Relaxed structures: HfZrO4

Films of HfZrO4 with (001) faces were cut to different thicknesses. Each has the bulk's composition, and bare surfaces. Indices refer to the conventional cell of the ordered crystal (P21). The in-plane lattice was held at the bulk's, and all atoms relaxed.

HfZrO4 (P21), relaxed in PBE (GPAW):
{"group": "P2_1", "cell": {"a": 5.079, "b": 5.108, "c": 5.297, "beta": 90.06}, "sites": [["Hf", "2a", 0.2675, 0.7497, 0.4671], ["O", "2a", 0.0662, 0.3945, 0.365], ["O", "2a", 0.0686, 0.8928, 0.1344], ["O", "2a", 0.4626, 0.5, 0.7291], ["O", "2a", 0.4638, 0.9997, 0.7696], ["Zr", "2a", 0.2656, 0.2514, 0.0316]]}

The (001) surface of HfZrO4 (P21), 5.3 Å film, relaxed in PBE (GPAW):
12
Lattice="5.1076 0 0 0 5.079 0 0 0 17.9634" pbc="T T F"
O 2.007 4.492 6.816
Zr 3.782 3.691 6.853
O 5.088 2.339 7.606
O 2.66 2.34 7.821
O 4.515 4.788 8.28
Hf 1.296 3.628 8.679
Hf 3.85 1.453 9.285
O 1.961 0.293 9.683
O 0.106 2.741 10.142
O 2.535 2.742 10.357
O 4.561 0.589 11.147
Zr 1.228 1.39 11.11

The (001) surface of HfZrO4 (P21), 10.6 Å film, relaxed in PBE (GPAW) (doubtful: the cells may differ in a second way, such as a distortion that only some of them made, so their differences needn't come from the stated change):
24
Lattice="5.1076 0 0 0 5.079 0 0 0 23.2593" pbc="T T F"
O 1.819 4.487 6.568
Zr 3.592 3.687 6.721
O 4.957 2.412 7.459
O 2.559 2.609 8.034
O 4.42 4.945 7.956
Hf 1.083 3.935 8.53
Hf 3.908 1.509 9.172
O 2.089 0.314 9.559
O 0.199 2.804 10.035
O 2.817 2.577 10.65
O 4.715 0.321 10.804
Zr 1.429 1.307 11.428
Zr 3.983 3.775 11.831
O 2.161 4.762 12.456
O 0.263 2.505 12.609
O 2.752 2.279 13.224
O 4.643 4.769 13.7
Hf 1.355 3.573 14.087
Hf 3.637 1.148 14.729
O 0.005 2.474 15.226
O 1.866 0.138 15.303
O 2.404 2.671 15.8
Zr 1.038 1.396 16.538
O 4.373 0.595 16.692

The (001) surface of HfZrO4 (P21), 15.9 Å film, relaxed in PBE (GPAW) (doubtful: the cells may differ in a second way, such as a distortion that only some of them made, so their differences needn't come from the stated change):
36
Lattice="5.1076 0 0 0 5.079 0 0 0 28.5552" pbc="T T F"
O 1.535 4.453 6.44
Zr 3.303 3.674 6.611
O 4.721 2.442 7.358
O 4.185 5.006 7.7
O 2.342 2.711 8.06
Hf 0.785 3.994 8.43
Hf 3.716 1.494 9.026
O 1.979 0.289 9.363
O 0.088 2.699 9.927
O 4.69 0.133 10.43
O 2.781 2.374 10.718
Zr 1.251 1.136 11.246
Zr 4.032 3.646 11.703
O 2.363 4.858 12.26
O 0.471 2.553 12.496
O 4.986 4.984 13.315
O 3.085 2.621 13.391
Hf 1.515 3.805 13.974
Hf 4.068 1.279 14.581
O 2.432 0.101 15.24
O 0.531 2.464 15.164
O 3.025 2.532 16.059
O 4.917 0.226 16.295
Zr 1.479 1.438 16.852
Zr 3.804 3.949 17.309
O 0.228 2.71 17.837
O 2.136 4.952 18.126
O 2.642 2.385 18.628
O 4.533 4.795 19.192
Hf 1.163 3.591 19.529
Hf 3.339 1.091 20.126
O 4.896 2.374 20.495
O 1.631 0.078 20.855
O 2.167 2.643 21.197
Zr 0.749 1.411 21.944
O 4.089 0.632 22.115
